Crystal record: CaCu2In (P4/mmm)

CaCu2In was modelled from CaAu2In (P4/mmm) by replacing Au by Cu.

Method
The geometry is from r2SCAN (our DFT code, 500 eV cutoff) under symmetry constraints. Values from the hybrid HSE06 (our DFT code) follow a separate relaxation.

Computing times, on virtual CPUs of a shared AMD EPYC server
Method | k-points | One run
r2SCAN (our DFT code) | 8×8×9 | 31 s on 1 CPU
MS2 (GPAW) | 8×8×9 | not given
HSE06 (our DFT code) | 7×7×7 | 43 s on 2 CPUs
One run is the wall time to compute the 4-atom cell from scratch, at fixed geometry with those k-points, plus any analysis of its bands, orbitals and charges, which differs between methods.

A machine-learned potential finds that this structure, once disturbed, distorts and gains at least 133 meV per atom. The plasma energy is the unscreened one, from the bands' slopes on the Fermi surface, which was sampled on a fine grid of its own, and not on the k-mesh. It is not the plasmon's energy, which is shifted by transitions between bands. Among metals that have been measured, Drude fits to optical data mostly come within 10% of such values for simple and noble metals. They are up to about 40% lower for transition metals and their compounds, and lower still for strongly correlated ones. The mean over directions is a root mean square. The product ρλ of resistivity and mean free path follows from the Fermi surface alone, which was sampled on a fine grid of its own, and not on the k-mesh. It assumes one mean free path λ for all electrons, and gives neither ρ nor λ by itself. The smaller it is, the less resistivity a thin film's or wire's surfaces add. As a guide to real films it is rough: among metals that have been measured, fits to resistivity against thickness match it for some, and are larger for most, at times tenfold. The mean over directions is a harmonic one, and can be far from the value in any one direction: here the values in the basal plane and along c differ by a factor of up to 2.0. HSE06 tends to make a metal's bands too wide and its moments too large, so a GGA is often nearer to measurement.

Structure
Tetragonal, P4/mmm (No. 123), with a = 4.567 Å, c = 3.651 Å
Ca 1a (0, 0, 0)
In 1c (1/2, 1/2, 0)
Cu 2e (0, 1/2, 1/2)

Stability
At 0 K, r2SCAN finds a vibration that is very soft or unstable, though PBEsol in our DFT code finds no imaginary vibration at the zone centre.

Properties
Method | Formation energy (eV/atom) | Volume per atom (Å³) | Drude plasma energy (mean over directions), in eV | Resistivity times mean free path, ρλ (mean over directions), in 10⁻¹⁶ Ω m²
r2SCAN | 0.004 | 19.04 | 7.24 | 9.35
HSE06 | −0.030 | 19.91 | n/a | n/a

It has no band gap in r2SCAN. It has none in HSE06 either.